Crystal record: CdHg2Te3 (F222)

The starting structure is that of HgTe (I-4m2), with 1/3 of the Hg replaced by Cd in one ordered arrangement.

Structure relaxed by PBEsol in our DFT code. Relaxed separately: the machine-learned potential PET-MAD-S 1.6 and r2SCAN (our DFT code).

Computing times, on virtual CPUs of a shared AMD EPYC server
Method | k-points | One run
PBEsol (our DFT code) | 12×12×12 | 2.3 min on 2 CPUs
r2SCAN (our DFT code) | 12×12×12 | 2.2 min on 2 CPUs
OFR2 (VASP) | 12×12×12 | not given
v2-sregTM (VASP) | 12×12×12 | not given
HSE06 (our DFT code) | 11×11×11 | 2.3 min on 16 CPUs
PET-MAD-S 1.6 | n/a | under 1 s on 1 CPU
One run is the wall time to compute the 6-atom cell from scratch, at fixed geometry with those k-points, plus any analysis of its bands, orbitals and charges, which differs between methods.

The density of states is a broadened average over interpolated bands, and can be 20% or more from the value at the Fermi level itself.

Formation energy (eV/atom): PBEsol gives −0.060, PET-MAD-S 1.6 gives −0.074, r2SCAN gives −0.068
Volume per atom (Å³): PBEsol gives 26.70, PET-MAD-S 1.6 gives 28.40, r2SCAN gives 28.18
Density of states at E_F (states/eV per atom): PBEsol gives 0.38, r2SCAN gives 0.40
Highest phonon at Γ (cm⁻¹): PBEsol gives 122, PET-MAD-S 1.6 gives 120, r2SCAN gives 117

It has no band gap in PBEsol, and the states at the Fermi level are mainly Te p and Hg s. It has none in HSE06 either.

At 0 K, PBEsol finds a vibration that is very soft or unstable.

data_CdHg2Te3
_symmetry_space_group_name_H-M 'F222'
_symmetry_Int_Tables_number 22
_cell_length_a 3.243
_cell_length_b 8.093
_cell_length_c 24.414
_cell_angle_alpha 90
_cell_angle_beta 90
_cell_angle_gamma 90
loop_
_atom_site_label
_atom_site_fract_x
_atom_site_fract_y
_atom_site_fract_z
Cd1 0.25 0.25 0.25
Te1 0 0 0.3301
Te2 0 0 0
Hg1 0.25 0.25 0.5832